WV3N4 (P3m1)

WV3N4 was modelled from WMo3N4 (P3m1; itself made from MoN by substitution) by replacing Mo by V.

Method
Structure relaxed by PBEsol in our DFT code. Relaxed separately: the hybrid HSE06 (our DFT code).

Computing times, on virtual CPUs of a shared AMD EPYC server
Method | k-points | One run
PBEsol (our DFT code) | 14×14×3 | 30 s on 1 CPU
r2SCAN (our DFT code) | 14×14×3 | 49 s on 1 CPU
MS0 (VASP) | 14×14×3 | not given
HSE06 (our DFT code) | 11×11×3 | 54 s on 4 CPUs
HISS+SOC (our DFT code) | 11×11×3 | 3.1 min on 12 CPUs
One run is the wall time to compute the 8-atom cell from scratch, at fixed geometry with those k-points, plus any analysis of its bands, orbitals and charges, which differs between methods.

The resistivity is only the part that phonons cause in a perfect, ordered crystal, by the Boltzmann equation with harmonic phonons and no thermal expansion. In tests, half of 74 compounds measured 1.1 to 2 times r2SCAN's value, or 1.2 to 2.1 times PBEsol's, in part from their defects. A quarter measured more, carbides often several times as much, and a few about a third less than was computed. Spin-orbit coupling is left out, and can matter with W: in tests with Ta, W, Re, Ir and Pt, leaving it out put the resistivity 4 to 36% low. With a mean free path under about 3 nm a real metal's resistivity begins to saturate. That is left out, and may be why PBEsol puts titanium's and vanadium's about 25% high. Vanadium's is 60% high in r2SCAN, which makes its coupling too strong. The mean over directions is the inverse of the mean conductivity, and is near a polycrystal's value. HSE06 tends to make a metal's bands too wide and its moments too large, so a GGA is often nearer to measurement.

Structure
The crystal is trigonal, P3m1 (No. 156), with a = 2.984 Å, c = 11.120 Å. Its sites are N 1b (1/3, 2/3, 0.3255), 1a (0, 0, 0.0870), 1b (1/3, 2/3, 0.8061), 1a (0, 0, 0.5684); V 1b (1/3, 2/3, 0.4935), 1a (0, 0, 0.2524), 1a (0, 0, 0.7359); W 1b (1/3, 2/3, 0.9816).

Properties
Method | Formation energy (eV/atom) | Volume per atom (Å³) | Resistivity from phonons at 300 K (mean over directions), in μΩ cm | Bulk modulus (GPa)
PBEsol | −0.783 | 10.72 | 98.6 | 268
HSE06 | −0.645 | 10.65 | n/a | 285

It has no band gap in PBEsol, and the states at the Fermi level are mainly V d. It has none in HSE06 or HISS+SOC either.

Stability
At 0 K, PBEsol finds no imaginary vibration in a supercell of 400 atoms, though the machine-learned potential PET-OMat-S finds it unstable, with imaginary vibration at the zone centre (down to 52i cm⁻¹).